Relaxed structures: Hf3Zn2In

A uniaxial stress strained Hf3Zn2In along [001]. Positive strain is tensile. The atoms and the rest of the lattice relaxed, so that the only stress is the imposed one.

Hf3Zn2In (P4/mmm), relaxed in OFR2 (VASP):
{"group": "P4/mmm", "cell": {"a": 3.013, "c": 12.199}, "sites": [["Hf", "1a", 0, 0, 0], ["Hf", "2g", 0, 0, 0.3101], ["In", "1d", 0.5, 0.5, 0.5], ["Zn", "2h", 0.5, 0.5, 0.1568]]}

Hf3Zn2In (P4/mmm), -0.5% uniaxial strain along [001], relaxed in r2SCAN (our DFT code):
{"group": "P4/mmm", "cell": {"a": 3.045, "c": 12.225}, "sites": [["Hf", "1a", 0, 0, 0], ["Hf", "2g", 0, 0, 0.3098], ["In", "1d", 0.5, 0.5, 0.5], ["Zn", "2h", 0.5, 0.5, 0.1569]]}

Hf3Zn2In (P4/mmm), -0.5% uniaxial strain along [001], relaxed in PBEsol (our DFT code):
{"group": "P4/mmm", "cell": {"a": 3.013, "c": 12.179}, "sites": [["Hf", "1a", 0, 0, 0], ["Hf", "2g", 0, 0, 0.3104], ["In", "1d", 0.5, 0.5, 0.5], ["Zn", "2h", 0.5, 0.5, 0.1573]]}

Hf3Zn2In (P4/mmm), -0.5% uniaxial strain along [001], relaxed in OFR2 (VASP):
{"group": "P4/mmm", "cell": {"a": 3.019, "c": 12.132}, "sites": [["Hf", "1a", 0, 0, 0], ["Hf", "2g", 0, 0, 0.31], ["In", "1d", 0.5, 0.5, 0.5], ["Zn", "2h", 0.5, 0.5, 0.1568]]}

Hf3Zn2In (P4/mmm), -0.5% uniaxial strain along [001], relaxed in HSE06 (our DFT code):
{"group": "P4/mmm", "cell": {"a": 3.07, "c": 12.228}, "sites": [["Hf", "1a", 0, 0, 0], ["Hf", "2g", 0, 0, 0.3112], ["In", "1d", 0.5, 0.5, 0.5], ["Zn", "2h", 0.5, 0.5, 0.1577]]}

Hf3Zn2In (P4/mmm), +0.5% uniaxial strain along [001], relaxed in r2SCAN (our DFT code):
{"group": "P4/mmm", "cell": {"a": 3.033, "c": 12.347}, "sites": [["Hf", "1a", 0, 0, 0], ["Hf", "2g", 0, 0, 0.3101], ["In", "1d", 0.5, 0.5, 0.5], ["Zn", "2h", 0.5, 0.5, 0.157]]}

Hf3Zn2In (P4/mmm), +0.5% uniaxial strain along [001], relaxed in PBEsol (our DFT code):
{"group": "P4/mmm", "cell": {"a": 3.003, "c": 12.301}, "sites": [["Hf", "1a", 0, 0, 0], ["Hf", "2g", 0, 0, 0.3106], ["In", "1d", 0.5, 0.5, 0.5], ["Zn", "2h", 0.5, 0.5, 0.1574]]}

Hf3Zn2In (P4/mmm), +0.5% uniaxial strain along [001], relaxed in OFR2 (VASP):
{"group": "P4/mmm", "cell": {"a": 3.009, "c": 12.254}, "sites": [["Hf", "1a", 0, 0, 0], ["Hf", "2g", 0, 0, 0.3102], ["In", "1d", 0.5, 0.5, 0.5], ["Zn", "2h", 0.5, 0.5, 0.157]]}

Hf3Zn2In (P4/mmm), +0.5% uniaxial strain along [001], relaxed in HSE06 (our DFT code):
{"group": "P4/mmm", "cell": {"a": 3.06, "c": 12.351}, "sites": [["Hf", "1a", 0, 0, 0], ["Hf", "2g", 0, 0, 0.3114], ["In", "1d", 0.5, 0.5, 0.5], ["Zn", "2h", 0.5, 0.5, 0.1578]]}

Hf3Zn2In (P4/mmm), +1% uniaxial strain along [001], relaxed in r2SCAN (our DFT code):
{"group": "P4/mmm", "cell": {"a": 3.028, "c": 12.409}, "sites": [["Hf", "1a", 0, 0, 0], ["Hf", "2g", 0, 0, 0.3102], ["In", "1d", 0.5, 0.5, 0.5], ["Zn", "2h", 0.5, 0.5, 0.1571]]}

Hf3Zn2In (P4/mmm), +1% uniaxial strain along [001], relaxed in PBEsol (our DFT code):
{"group": "P4/mmm", "cell": {"a": 2.998, "c": 12.362}, "sites": [["Hf", "1a", 0, 0, 0], ["Hf", "2g", 0, 0, 0.3107], ["In", "1d", 0.5, 0.5, 0.5], ["Zn", "2h", 0.5, 0.5, 0.1574]]}

Hf3Zn2In (P4/mmm), +1% uniaxial strain along [001], relaxed in OFR2 (VASP):
{"group": "P4/mmm", "cell": {"a": 3.005, "c": 12.315}, "sites": [["Hf", "1a", 0, 0, 0], ["Hf", "2g", 0, 0, 0.3104], ["In", "1d", 0.5, 0.5, 0.5], ["Zn", "2h", 0.5, 0.5, 0.1572]]}

Hf3Zn2In (P4/mmm), +1% uniaxial strain along [001], relaxed in HSE06 (our DFT code):
{"group": "P4/mmm", "cell": {"a": 3.055, "c": 12.413}, "sites": [["Hf", "1a", 0, 0, 0], ["Hf", "2g", 0, 0, 0.3116], ["In", "1d", 0.5, 0.5, 0.5], ["Zn", "2h", 0.5, 0.5, 0.1578]]}

Hf3Zn2In (P4/mmm), +1% uniaxial strain along [001], other dimensions held, relaxed in r2SCAN (our DFT code):
{"group": "P4/mmm", "cell": {"a": 3.039, "c": 12.409}, "sites": [["Hf", "1a", 0, 0, 0], ["Hf", "2g", 0, 0, 0.31], ["In", "1d", 0.5, 0.5, 0.5], ["Zn", "2h", 0.5, 0.5, 0.157]]}

Hf3Zn2In (P4/mmm), +1% uniaxial strain along [001], other dimensions held, relaxed in PBEsol (our DFT code):
{"group": "P4/mmm", "cell": {"a": 3.008, "c": 12.362}, "sites": [["Hf", "1a", 0, 0, 0], ["Hf", "2g", 0, 0, 0.3106], ["In", "1d", 0.5, 0.5, 0.5], ["Zn", "2h", 0.5, 0.5, 0.1574]]}

Hf3Zn2In (P4/mmm), +1% uniaxial strain along [001], other dimensions held, relaxed in OFR2 (VASP):
{"group": "P4/mmm", "cell": {"a": 3.014, "c": 12.315}, "sites": [["Hf", "1a", 0, 0, 0], ["Hf", "2g", 0, 0, 0.3102], ["In", "1d", 0.5, 0.5, 0.5], ["Zn", "2h", 0.5, 0.5, 0.1571]]}

Hf3Zn2In (P4/mmm), +1% uniaxial strain along [001], other dimensions held, relaxed in HSE06 (our DFT code):
{"group": "P4/mmm", "cell": {"a": 3.065, "c": 12.413}, "sites": [["Hf", "1a", 0, 0, 0], ["Hf", "2g", 0, 0, 0.3114], ["In", "1d", 0.5, 0.5, 0.5], ["Zn", "2h", 0.5, 0.5, 0.1578]]}
